Relaxed structures from a DFT study of In on Hf's site in HfO2 (P42/nmc)

They can include metastable forms and reference structures, such as a clean host or a free molecule. Learned potentials proposed many of the starting structures, and made any amorphous part.

A periodic cell (Hf19InO40, charge -1), relaxed in r2SCAN:
60
Lattice="3.5764 7.1528 -5.2019 3.5764 7.1528 5.2019 7.1528 -3.5764 -5.2019" pbc="T T T"
O 9.83 2.648 -8.1
O 8.076 4.499 -7.508
Hf 6.289 4.472 -6.481
Hf 9.865 4.48 -6.498
O 6.317 2.675 -5.516
O 9.78 2.687 -5.515
O 6.289 6.277 -5.491
O 9.8 6.28 -5.515
O 13.436 9.795 -5.494
O 8.055 0.882 -4.901
O 4.542 4.46 -4.901
O 8.034 4.483 -4.896
O 8.048 8.072 -4.935
O 11.569 8.053 -4.909
Hf 8.052 -0.923 -3.918
Hf 4.442 2.675 -3.896
Hf 8.047 2.684 -3.903
Hf 4.469 6.251 -3.899
Hf 8.046 6.287 -3.918
Hf 11.616 6.261 -3.911
Hf 8.056 9.841 -3.899
Hf 11.626 9.829 -3.901
O 6.269 -0.845 -2.904
O 2.656 2.672 -2.878
O 6.245 2.687 -2.907
O 9.848 2.677 -2.907
O 6.263 6.143 -2.915
O 9.829 6.216 -2.904
O 9.845 9.894 -2.901
O 6.262 9.959 -2.921
O 4.452 8.047 -2.377
O 8.077 8.057 -2.38
O 4.462 0.925 -2.316
O 8.042 0.947 -2.295
O 4.443 4.441 -2.294
O 8.054 4.413 -2.288
O 11.598 8.039 -2.315
O 8.077 11.664 -2.293
Hf 2.681 0.893 -1.31
Hf 6.253 0.924 -1.313
Hf 9.84 4.434 -1.307
Hf 2.654 4.468 -1.282
Hf 6.25 4.491 -1.328
In 6.265 8.042 -1.296
Hf 9.814 8.031 -1.291
Hf 6.266 11.598 -1.33
O 2.648 2.666 -0.294
O 6.245 2.717 -0.294
O 9.881 6.234 -0.314
O 6.263 6.218 -0.226
O 6.265 9.868 -0.232
O 0.897 0.867 0.267
O 4.404 4.477 0.298
O 8.114 4.459 0.301
O 4.363 8.047 0.309
O 8.161 8.04 0.308
Hf 8.053 6.249 1.298
Hf 4.498 6.26 1.308
O 6.281 6.275 2.328
O 4.478 8.018 2.885

A periodic cell (Hf19InO40, charge +1), relaxed in r2SCAN:
60
Lattice="3.5764 7.1528 -5.2019 3.5764 7.1528 5.2019 7.1528 -3.5764 -5.2019" pbc="T T T"
O 9.921 2.917 -8.086
O 7.919 4.471 -7.625
Hf 6.155 4.451 -6.544
Hf 9.547 4.512 -6.468
O 6.302 2.672 -5.559
O 9.757 2.696 -5.475
O 6.202 6.221 -5.503
O 9.702 6.33 -5.498
O 13.478 9.785 -5.509
O 8.037 0.94 -4.999
O 4.505 4.376 -5.001
O 8.021 4.501 -4.98
O 7.954 8.082 -4.994
O 11.603 8.101 -4.983
Hf 8.037 -0.819 -4.007
Hf 8.041 2.707 -3.956
Hf 4.498 6.14 -4.002
Hf 4.482 2.612 -3.937
Hf 8.098 6.319 -3.913
Hf 11.734 6.397 -3.864
Hf 8.023 9.802 -3.919
Hf 11.679 9.91 -3.92
O 9.844 9.875 -2.966
O 6.328 -1.151 -2.911
O 6.253 2.689 -2.922
O 9.786 2.704 -2.889
O 9.911 6.244 -2.929
O 6.216 6.351 -2.884
O 6.198 9.746 -2.868
O 2.746 2.636 -2.833
O 8.212 8.039 -2.47
O 4.504 0.791 -2.375
O 8.002 0.855 -2.392
O 4.466 4.526 -2.384
O 8.027 4.553 -2.378
O 11.727 8.092 -2.415
O 7.964 11.611 -2.388
Hf 9.816 4.447 -1.351
Hf 9.932 8.031 -1.35
Hf 2.696 0.877 -1.288
Hf 6.25 0.953 -1.309
Hf 2.744 4.497 -1.268
Hf 6.251 4.533 -1.342
In 6.51 8.02 -1.329
Hf 6.177 11.558 -1.313
O 4.444 8.056 -1.06
O 9.979 6.242 -0.356
O 2.618 2.708 -0.295
O 6.223 2.735 -0.332
O 6.271 6.206 -0.168
O 6.232 9.845 -0.176
O 4.391 4.457 0.238
O 8.151 4.473 0.202
O 8.188 7.998 0.243
O 4.346 8.067 0.417
O 0.973 0.871 0.464
Hf 4.464 6.157 1.35
Hf 8.024 6.221 1.308
O 6.233 6.236 2.346
O 4.486 8.007 2.906

A periodic cell (Hf19InO40, atomic moments summing to 0.9 μB), relaxed in r2SCAN:
60
Lattice="3.5764 7.1528 -5.2019 3.5764 7.1528 5.2019 7.1528 -3.5764 -5.2019" pbc="T T T"
O 9.825 2.628 -8.082
O 8.086 4.493 -7.55
Hf 6.285 4.479 -6.532
Hf 9.819 4.509 -6.446
O 6.331 2.689 -5.555
O 9.766 2.693 -5.519
O 6.207 6.26 -5.48
O 9.809 6.332 -5.498
O 13.509 9.827 -5.487
O 4.491 4.372 -4.957
O 8.062 4.525 -4.955
O 7.992 8.077 -4.966
O 11.625 8.088 -4.954
O 8.044 0.942 -4.949
O 4.521 8.024 -4.478
Hf 8.072 -0.759 -3.857
Hf 4.436 2.603 -3.906
Hf 8.038 2.742 -3.944
Hf 4.463 6.076 -3.883
Hf 8.036 6.308 -3.913
Hf 11.614 6.308 -3.929
Hf 11.644 9.85 -3.912
Hf 8.068 9.854 -3.929
O 6.26 -0.826 -2.885
O 2.649 2.621 -2.887
O 6.245 2.642 -2.941
O 9.814 2.707 -2.911
O 6.256 6.134 -2.898
O 9.826 6.155 -2.904
O 9.852 9.921 -2.934
O 6.315 9.986 -2.906
O 4.477 0.923 -2.35
O 8.127 8.034 -2.415
O 11.592 8.017 -2.361
O 8.066 0.9 -2.34
O 4.431 4.432 -2.34
O 7.995 4.41 -2.348
O 4.455 8.097 -2.299
O 8.078 11.708 -2.324
Hf 6.275 0.938 -1.351
Hf 9.753 4.436 -1.353
Hf 2.75 0.897 -1.299
Hf 2.632 4.484 -1.295
Hf 6.22 4.506 -1.319
In 6.321 8.028 -1.321
Hf 9.846 8.011 -1.282
Hf 6.293 11.593 -1.316
O 2.581 2.678 -0.294
O 6.227 2.709 -0.32
O 9.966 6.201 -0.305
O 6.239 6.226 -0.22
O 6.23 9.834 -0.24
O 8.095 4.462 0.241
O 4.404 4.487 0.262
O 8.195 8.003 0.271
O 4.298 8.054 0.388
Hf 8.068 6.229 1.296
Hf 4.491 6.256 1.341
O 6.306 6.272 2.322
O 4.479 7.944 3.101

A periodic cell (Hf19InO40, charge -3), relaxed in r2SCAN:
60
Lattice="3.5764 7.1528 -5.2019 3.5764 7.1528 5.2019 7.1528 -3.5764 -5.2019" pbc="T T T"
O 9.773 2.343 -8.159
O 8.181 4.581 -7.51
Hf 6.372 4.485 -6.451
Hf 9.846 4.516 -6.372
O 6.519 2.668 -5.599
O 9.577 2.692 -5.597
O 6.434 6.293 -5.503
O 9.704 6.348 -5.517
O 13.515 9.698 -5.494
O 7.983 8.176 -4.99
O 4.77 4.424 -4.892
O 8.046 0.836 -4.83
O 8.052 4.523 -4.833
O 11.28 8.094 -4.838
Hf 8.05 -1.043 -3.967
Hf 8.046 6.401 -3.967
Hf 8.049 2.679 -3.898
Hf 4.41 6.188 -3.902
Hf 11.56 6.307 -3.892
Hf 11.624 9.831 -3.912
Hf 8.107 9.901 -3.906
Hf 4.334 2.68 -3.848
O 6.201 2.685 -2.97
O 9.898 2.68 -2.969
O 6.266 6.039 -2.959
O 6.255 10.053 -2.956
O 9.897 10.172 -2.959
O 6.313 -0.589 -2.922
O 9.783 5.953 -2.92
O 2.565 2.614 -2.821
O 4.123 7.994 -2.569
O 8.398 8.099 -2.569
O 4.438 1.05 -2.312
O 4.376 4.348 -2.296
O 11.492 7.931 -2.304
O 8.147 11.747 -2.295
O 8.064 1.164 -2.197
O 8.036 4.204 -2.2
Hf 6.247 1.001 -1.352
Hf 9.854 4.359 -1.354
Hf 6.208 4.48 -1.436
Hf 6.314 11.61 -1.434
Hf 2.684 0.893 -1.304
In 6.26 8.045 -1.305
Hf 2.574 4.452 -1.249
Hf 9.828 7.995 -1.168
O 2.52 2.644 -0.297
O 6.162 2.816 -0.293
O 9.97 6.163 -0.314
O 6.315 5.913 -0.04
O 6.21 10.177 -0.039
O 0.967 0.758 0.213
O 4.177 4.516 0.311
O 4.255 8.039 0.347
O 8.263 8.051 0.347
O 8.392 4.416 0.36
Hf 8.116 6.205 1.305
Hf 4.612 6.258 1.354
O 6.382 6.328 2.38
O 4.51 7.897 2.886

A periodic cell (Hf19InO40, charge -2, atomic moments summing to 0.8 μB), relaxed in r2SCAN:
60
Lattice="3.5764 7.1528 -5.2019 3.5764 7.1528 5.2019 7.1528 -3.5764 -5.2019" pbc="T T T"
O 9.799 2.489 -8.119
O 8.142 4.542 -7.515
Hf 6.337 4.474 -6.465
Hf 9.857 4.499 -6.432
O 6.429 2.661 -5.548
O 9.671 2.698 -5.546
O 6.351 6.293 -5.49
O 9.769 6.307 -5.518
O 13.475 9.737 -5.488
O 8.042 8.122 -4.97
O 8.07 0.849 -4.867
O 4.675 4.44 -4.895
O 8.028 4.51 -4.869
O 11.426 8.075 -4.88
Hf 8.054 -0.992 -3.951
Hf 8.044 6.351 -3.951
Hf 4.383 2.676 -3.865
Hf 8.049 2.68 -3.898
Hf 4.44 6.215 -3.897
Hf 11.585 6.281 -3.899
Hf 11.624 9.834 -3.908
Hf 8.08 9.874 -3.899
O 6.295 -0.687 -2.917
O 6.214 2.662 -2.933
O 9.884 2.702 -2.933
O 6.267 6.123 -2.925
O 9.802 6.051 -2.915
O 6.255 9.968 -2.923
O 9.874 10.026 -2.918
O 2.616 2.671 -2.841
O 4.299 8.028 -2.471
O 8.222 8.065 -2.471
O 4.437 0.971 -2.323
O 8.029 4.294 -2.251
O 4.418 4.411 -2.293
O 11.533 7.973 -2.311
O 8.103 11.683 -2.292
O 8.069 1.073 -2.249
Hf 6.226 4.49 -1.375
Hf 6.296 11.599 -1.375
Hf 2.684 0.891 -1.306
Hf 6.256 0.966 -1.34
Hf 9.842 4.394 -1.341
Hf 2.609 4.463 -1.262
In 6.26 8.045 -1.306
Hf 9.816 8.014 -1.232
O 2.599 2.643 -0.286
O 6.201 2.776 -0.287
O 9.907 6.206 -0.315
O 6.279 6.086 -0.139
O 6.244 10.005 -0.137
O 0.906 0.815 0.231
O 8.247 4.439 0.319
O 4.271 4.497 0.307
O 4.339 8.04 0.314
O 8.181 8.05 0.314
Hf 8.089 6.231 1.301
Hf 4.562 6.261 1.337
O 6.329 6.27 2.36
O 4.508 7.973 2.877

A periodic cell (Hf19InO40, charge +1), relaxed in r2SCAN:
60
Lattice="3.5764 7.1528 -5.2019 3.5764 7.1528 5.2019 7.1528 -3.5764 -5.2019" pbc="T T T"
O 9.69 2.637 -7.986
O 8.027 4.455 -7.487
Hf 6.237 4.345 -6.507
Hf 9.857 4.409 -6.478
O 9.81 6.224 -5.452
O 6.248 6.262 -5.537
O 6.279 2.612 -5.443
O 9.848 2.64 -5.416
O 13.394 9.781 -5.429
O 8.065 8.017 -4.999
O 8.057 0.834 -4.872
O 4.514 4.439 -4.912
O 8.059 4.425 -4.91
O 11.573 7.998 -4.862
O 6.259 6.31 -4.047
Hf 8.05 -0.976 -3.891
Hf 4.58 2.633 -3.934
Hf 8.061 2.619 -3.91
Hf 4.18 6.245 -3.919
Hf 8.339 6.22 -3.919
Hf 7.97 9.744 -3.903
Hf 11.784 6.223 -3.833
Hf 11.509 9.775 -3.838
O 6.305 -0.96 -2.822
O 2.837 2.743 -2.78
O 6.302 2.77 -2.812
O 9.797 2.87 -2.843
O 9.992 6.205 -2.798
O 9.739 9.835 -2.799
O 6.243 9.86 -2.828
O 4.558 0.895 -2.37
O 4.49 7.839 -2.381
O 8.04 7.861 -2.414
O 8.074 0.952 -2.276
O 4.577 4.771 -2.264
O 7.957 4.809 -2.256
O 11.625 8.015 -2.253
O 8.01 11.718 -2.286
Hf 2.799 0.977 -1.356
Hf 6.299 0.855 -1.269
Hf 2.731 4.483 -1.26
Hf 9.878 4.466 -1.305
Hf 9.803 7.948 -1.274
Hf 6.28 4.4 -1.166
In 6.26 8.047 -1.224
Hf 6.267 11.559 -1.244
O 6.261 2.622 -0.199
O 2.69 2.654 -0.221
O 6.244 6.206 -0.205
O 9.784 6.222 -0.226
O 6.27 9.85 -0.147
O 0.776 0.875 0.241
O 4.454 4.41 0.335
O 8.034 4.395 0.328
O 4.394 8.045 0.334
O 8.116 8.017 0.289
Hf 4.499 6.25 1.341
Hf 8.067 6.204 1.32
O 6.295 6.27 2.403
O 4.574 8.079 2.902

A periodic cell (Hf47InO96, charge -1), relaxed in r2SCAN:
144
Lattice="0 -7.1528 10.4038 7.1528 -10.7293 0 7.1528 10.7293 0" pbc="T T T"
O 4.468 -6.257 0.289
O 8.038 -6.264 0.289
O 4.472 -2.678 0.286
O 8.045 -2.685 0.299
O 11.62 -2.686 0.298
O 0.894 0.888 0.259
O 4.468 0.898 0.259
O 8.048 0.893 0.294
O 11.619 0.893 0.293
O 4.475 4.468 0.288
O 8.047 4.472 0.289
O 8.044 8.048 0.285
Hf 8.046 -8.065 1.295
Hf 4.469 -4.463 1.299
Hf 8.048 -4.481 1.306
Hf 11.62 -4.479 1.306
Hf 0.892 -0.888 1.298
Hf 4.468 -0.878 1.293
Hf 8.047 -0.895 1.305
Hf 11.619 -0.895 1.305
Hf 4.471 2.673 1.301
Hf 8.046 2.683 1.299
Hf 11.621 2.683 1.299
Hf 8.047 6.264 1.298
O 6.254 -8.028 2.299
O 9.833 -7.923 2.271
O 2.68 -4.471 2.297
O 6.257 -4.471 2.302
O 9.835 -4.47 2.31
O 2.682 -1.014 2.27
O 6.259 -0.914 2.301
O 9.833 -0.893 2.314
O 13.407 -0.913 2.302
O 6.262 2.702 2.301
O 9.834 2.679 2.303
O 6.259 6.259 2.304
O 8.02 -9.834 2.823
O 4.497 0.897 2.823
O 4.462 -6.252 2.886
O 8.035 -6.236 2.901
O 0.88 -2.704 2.898
O 4.478 -2.706 2.898
O 8.052 -2.69 2.895
O 11.616 -2.691 2.895
O 8.039 0.892 2.894
O 11.628 0.893 2.894
O 4.482 4.492 2.903
O 8.052 4.477 2.886
Hf 6.278 -9.835 3.903
Hf 6.251 -6.255 3.894
Hf 9.835 -6.291 3.891
Hf 2.681 -6.244 3.901
Hf 2.679 -2.651 3.887
Hf 6.26 -2.688 3.897
Hf 9.834 -2.701 3.91
Hf 13.406 -2.685 3.901
In 2.682 0.893 3.899
Hf 6.237 0.889 3.905
Hf 9.834 0.891 3.898
Hf 6.265 4.471 3.899
O 6.221 -11.632 4.898
O 6.222 -8.036 4.896
O 6.258 -4.472 4.91
O 9.835 -4.494 4.911
O 13.411 -4.472 4.91
O 2.679 -4.45 4.901
O 6.293 -0.908 4.897
O 9.834 -0.902 4.904
O 6.294 2.688 4.896
O 9.833 2.687 4.897
O 9.838 -8.026 4.977
O 2.68 -0.918 4.976
O 4.452 -9.836 5.496
O 7.918 -9.836 5.525
O 8.024 -6.266 5.498
O 11.646 -6.266 5.499
O 4.454 -6.248 5.485
O 0.869 -2.677 5.496
O 4.491 -2.678 5.494
O 8.061 -2.696 5.496
O 11.61 -2.695 5.497
O 4.597 0.892 5.525
O 8.062 0.891 5.497
O 8.058 4.481 5.485
Hf 8.058 -11.62 6.504
Hf 8.05 -8.052 6.501
Hf 11.606 -8.054 6.504
Hf 4.471 -8.044 6.488
Hf 0.891 -4.464 6.494
Hf 4.47 -4.463 6.494
Hf 8.047 -4.482 6.501
Hf 11.62 -4.481 6.5
Hf 4.463 -0.894 6.502
Hf 8.045 -0.899 6.494
Hf 11.625 -0.897 6.493
Hf 8.039 2.684 6.487
O 6.256 -11.63 7.509
O 9.837 -11.619 7.538
O 9.829 -8.054 7.54
O 2.679 -8.046 7.497
O 6.254 -8.044 7.508
O 2.681 -4.467 7.5
O 6.257 -4.47 7.508
O 9.834 -4.475 7.511
O 13.41 -4.471 7.508
O 6.26 -0.901 7.51
O 9.834 -0.898 7.505
O 6.257 2.684 7.506
O 8.048 -13.415 8.095
O 4.468 -9.835 8.09
O 8.047 -9.838 8.108
O 0.891 -6.258 8.076
O 4.47 -6.256 8.075
O 8.047 -6.258 8.098
O 11.618 -6.26 8.098
O 4.467 -2.686 8.096
O 8.046 -2.686 8.095
O 11.621 -2.686 8.095
O 4.466 0.893 8.108
O 8.046 0.894 8.089
Hf 6.258 -13.411 9.102
Hf 2.68 -9.834 9.096
Hf 6.252 -9.836 9.102
Hf 9.833 -9.839 9.118
Hf 2.68 -6.259 9.083
Hf 6.252 -6.26 9.095
Hf 9.832 -6.264 9.11
Hf 13.414 -6.263 9.093
Hf 2.681 -2.682 9.108
Hf 6.258 -2.681 9.102
Hf 9.834 -2.681 9.101
Hf 6.261 0.893 9.1
O 6.251 -15.205 10.104
O 6.257 -11.623 10.108
O 9.832 -11.63 10.126
O 2.682 -8.042 10.093
O 6.263 -8.045 10.107
O 9.833 -8.049 10.126
O 13.403 -8.048 10.106
O 2.679 -4.477 10.097
O 6.264 -4.473 10.105
O 9.834 -4.47 10.109
O 6.258 -0.894 10.109
O 9.836 -0.891 10.104

A periodic cell (Hf47InO96, charge +1), relaxed in r2SCAN:
144
Lattice="0 -7.1528 10.4038 7.1528 -10.7293 0 7.1528 10.7293 0" pbc="T T T"
O 4.479 -2.683 0.234
O 0.832 0.914 0.191
O 4.521 0.913 0.181
O 8.019 8.038 0.243
O 4.44 -6.269 0.284
O 8.014 -6.262 0.298
O 8.04 -2.692 0.285
O 11.629 -2.698 0.286
O 8.055 0.876 0.304
O 11.615 0.877 0.304
O 4.489 4.465 0.294
O 8.08 4.458 0.288
O 2.685 -0.837 1.102
Hf 4.44 -4.485 1.24
Hf 0.607 -0.88 1.241
Hf 4.766 -0.877 1.242
Hf 8.09 6.241 1.246
Hf 8.061 -8.069 1.251
Hf 8.017 -4.471 1.344
Hf 11.669 -4.474 1.343
Hf 8.138 -0.917 1.271
Hf 11.548 -0.917 1.265
Hf 4.475 2.66 1.253
Hf 8.043 2.663 1.334
Hf 11.65 2.665 1.333
O 6.323 -8.052 2.32
O 9.842 -7.905 2.284
O 9.844 -4.492 2.289
O 2.691 -4.376 2.331
O 6.168 -4.281 2.288
O 6.215 2.67 2.316
O 9.845 2.775 2.319
O 6.363 6.432 2.298
O 6.429 -0.883 2.358
O 9.845 -0.873 2.363
O 13.253 -0.889 2.361
O 8.063 -9.983 2.773
O 4.469 0.753 2.768
O 4.494 -6.231 2.869
O 8 -6.117 2.914
O 8.078 -2.738 2.906
O 11.608 -2.747 2.907
O 0.998 -2.346 2.878
O 4.377 -2.334 2.878
O 8.077 1.009 2.916
O 11.614 1.01 2.914
O 8.043 4.495 2.877
O 4.535 4.601 2.909
Hf 9.847 -6.221 3.839
Hf 6.291 -9.832 3.898
Hf 2.695 -6.305 3.884
Hf 6.237 -2.661 3.87
Hf 9.842 -2.709 3.929
Hf 13.447 -2.667 3.867
Hf 6.246 0.904 3.896
Hf 9.848 0.887 3.943
In 2.692 0.989 3.924
Hf 6.242 -6.264 3.95
Hf 2.688 -2.726 3.992
Hf 6.293 4.471 3.95
O 6.27 -11.629 4.918
O 6.208 -8.051 4.913
O 2.688 -4.513 4.928
O 9.829 -4.491 4.947
O 6.182 -4.441 4.898
O 13.485 -4.441 4.909
O 2.68 -0.879 4.878
O 6.259 -0.891 4.917
O 9.83 -0.918 4.932
O 6.304 2.685 4.912
O 9.838 -7.931 4.98
O 9.843 2.679 4.951
O 4.463 -9.856 5.493
O 7.952 -9.793 5.493
O 4.476 -6.276 5.473
O 7.949 -6.237 5.511
O 11.718 -6.232 5.504
O 0.94 -2.687 5.475
O 4.441 -2.681 5.475
O 8.027 -2.693 5.49
O 11.644 -2.694 5.487
O 4.571 0.936 5.491
O 8.06 0.884 5.496
O 8.054 4.454 5.479
Hf 8.074 -11.595 6.449
Hf 4.499 -8.064 6.498
Hf 8.075 -8.02 6.515
Hf 11.636 -8.018 6.513
Hf 0.898 -4.484 6.483
Hf 4.515 -4.484 6.476
Hf 8.078 -4.462 6.507
Hf 11.64 -4.462 6.511
Hf 4.488 -0.862 6.454
Hf 8.052 -0.902 6.496
Hf 11.664 -0.907 6.499
Hf 8.062 2.67 6.505
O 6.301 -11.625 7.512
O 9.855 -11.63 7.492
O 6.276 -8.037 7.531
O 9.854 -8.049 7.547
O 2.705 -4.519 7.501
O 6.292 -4.474 7.515
O 13.419 -4.48 7.517
O 9.855 -4.441 7.541
O 6.259 -0.888 7.513
O 9.857 -0.84 7.519
O 6.281 2.699 7.531
O 2.703 -8.05 7.575
O 0.904 -6.234 8.04
O 4.506 -6.233 8.031
O 8.076 -13.449 8.083
O 4.51 -9.851 8.062
O 8.075 -9.839 8.086
O 8.083 -6.257 8.103
O 11.624 -6.257 8.099
O 4.484 -2.713 8.08
O 8.071 -2.658 8.092
O 11.641 -2.66 8.09
O 4.484 0.891 8.086
O 8.054 0.88 8.069
Hf 2.715 -9.952 9.022
Hf 2.709 -6.129 8.985
Hf 6.294 -13.418 9.094
Hf 6.289 -9.872 9.086
Hf 9.859 -9.862 9.085
Hf 9.857 -6.276 9.118
Hf 6.274 -6.239 9.079
Hf 13.436 -6.239 9.077
Hf 9.858 -2.754 9.115
Hf 6.27 -2.692 9.09
Hf 2.708 -2.641 9.087
Hf 6.279 0.85 9.089
O 2.672 -8.025 10.026
O 6.213 -15.194 10.11
O 6.255 -11.642 10.108
O 9.833 -11.628 10.106
O 6.271 -8.054 10.132
O 9.841 -8.071 10.144
O 13.401 -8.055 10.132
O 2.68 -4.451 10.102
O 6.304 -4.466 10.111
O 9.839 -4.504 10.137
O 6.267 -0.922 10.111
O 9.84 -0.923 10.114

A periodic cell (Hf47InO96, atomic moments summing to 0.9 μB), relaxed in r2SCAN:
144
Lattice="0 -7.1528 10.4038 7.1528 -10.7293 0 7.1528 10.7293 0" pbc="T T T"
O 4.524 -6.292 0.297
O 8.047 -6.185 0.277
O 4.447 -2.676 0.289
O 8.058 -2.671 0.284
O 11.668 -2.678 0.308
O 4.426 0.883 0.251
O 8.059 0.882 0.287
O 11.682 0.881 0.288
O 4.443 4.437 0.296
O 8.056 4.436 0.303
O 8.055 7.946 0.276
O 0.911 0.877 0.687
Hf 8.054 -7.914 1.348
Hf 4.474 -4.478 1.296
Hf 11.631 -4.491 1.308
Hf 8.063 -4.426 1.32
Hf 0.901 -1.061 1.342
Hf 4.479 -0.895 1.309
Hf 8.06 -0.897 1.316
Hf 11.631 -0.906 1.327
Hf 4.487 2.657 1.317
Hf 8.058 2.657 1.319
Hf 11.627 2.67 1.322
Hf 8.055 6.191 1.33
O 6.243 -8.007 2.334
O 9.867 -7.919 2.306
O 2.685 -4.479 2.312
O 6.273 -4.486 2.307
O 9.84 -4.483 2.32
O 2.705 -1.029 2.311
O 6.271 -0.945 2.306
O 9.843 -0.902 2.321
O 13.408 -0.935 2.341
O 6.274 2.704 2.316
O 9.84 2.666 2.319
O 6.273 6.256 2.317
O 4.53 0.879 2.817
O 8.022 -9.816 2.917
O 8.045 -6.273 2.899
O 4.455 -6.242 2.895
O 0.891 -2.687 2.902
O 4.495 -2.734 2.905
O 8.067 -2.703 2.89
O 11.617 -2.712 2.9
O 8.045 0.878 2.891
O 11.615 0.884 2.889
O 4.504 4.503 2.912
O 8.062 4.473 2.935
Hf 6.215 -9.849 3.946
Hf 6.246 -6.267 3.897
Hf 9.859 -6.309 3.906
Hf 2.7 -6.243 3.942
Hf 2.707 -2.656 3.906
Hf 6.274 -2.7 3.9
Hf 9.845 -2.717 3.928
Hf 13.4 -2.699 3.913
In 2.737 0.877 3.906
Hf 6.257 0.884 3.924
Hf 9.827 0.886 3.917
Hf 6.268 4.465 3.931
O 6.181 -11.652 4.917
O 6.198 -8.038 4.916
O 6.263 -4.48 4.916
O 9.843 -4.51 4.922
O 13.414 -4.481 4.933
O 2.67 -4.447 4.926
O 6.315 -0.92 4.905
O 9.846 -0.91 4.912
O 6.317 2.678 4.917
O 9.838 2.677 4.916
O 9.836 -8.048 4.992
O 2.676 -0.922 4.998
O 7.899 -9.852 5.506
O 4.47 -9.844 5.492
O 8.024 -6.28 5.494
O 11.647 -6.286 5.497
O 4.444 -6.246 5.486
O 0.852 -2.678 5.497
O 4.495 -2.679 5.497
O 8.081 -2.708 5.498
O 11.603 -2.714 5.503
O 4.602 0.878 5.525
O 8.077 0.882 5.503
O 8.068 4.474 5.604
Hf 8.068 -11.626 6.516
Hf 8.064 -8.066 6.495
Hf 11.616 -8.069 6.516
Hf 4.482 -8.045 6.492
Hf 4.477 -4.464 6.503
Hf 8.055 -4.491 6.496
Hf 11.626 -4.497 6.506
Hf 0.896 -4.436 6.532
Hf 4.468 -0.902 6.522
Hf 8.056 -0.916 6.503
Hf 11.637 -0.915 6.5
Hf 8.05 2.653 6.539
O 6.263 -11.649 7.519
O 6.27 -8.065 7.514
O 9.832 -8.08 7.547
O 2.702 -8.034 7.519
O 2.694 -4.512 7.522
O 6.271 -4.474 7.513
O 9.835 -4.48 7.519
O 13.409 -4.525 7.532
O 6.269 -0.911 7.519
O 9.842 -0.913 7.516
O 6.253 2.699 7.532
O 9.841 -11.636 7.555
O 8.056 -13.44 8.093
O 8.056 -9.865 8.1
O 4.471 -9.845 8.089
O 4.512 -6.272 8.062
O 8.056 -6.274 8.087
O 11.59 -6.274 8.088
O 4.467 -2.708 8.1
O 8.054 -2.695 8.106
O 11.639 -2.712 8.1
O 4.477 0.887 8.113
O 8.053 0.897 8.093
O 0.897 -6.29 8.319
Hf 6.267 -13.412 9.123
Hf 2.69 -9.858 9.112
Hf 6.255 -9.835 9.092
Hf 9.842 -9.836 9.116
Hf 2.767 -6.273 9.1
Hf 6.28 -6.274 9.094
Hf 9.818 -6.273 9.116
Hf 13.341 -6.272 9.115
Hf 2.685 -2.687 9.131
Hf 6.259 -2.708 9.101
Hf 9.85 -2.707 9.095
Hf 6.268 0.869 9.12
O 6.352 -15.218 10.131
O 6.232 -11.607 10.109
O 9.873 -11.614 10.135
O 2.607 -8.057 10.119
O 13.503 -8.061 10.136
O 6.251 -8.047 10.114
O 9.862 -8.049 10.137
O 2.591 -4.492 10.12
O 6.252 -4.498 10.118
O 9.863 -4.491 10.123
O 6.23 -0.933 10.116
O 9.886 -0.933 10.112
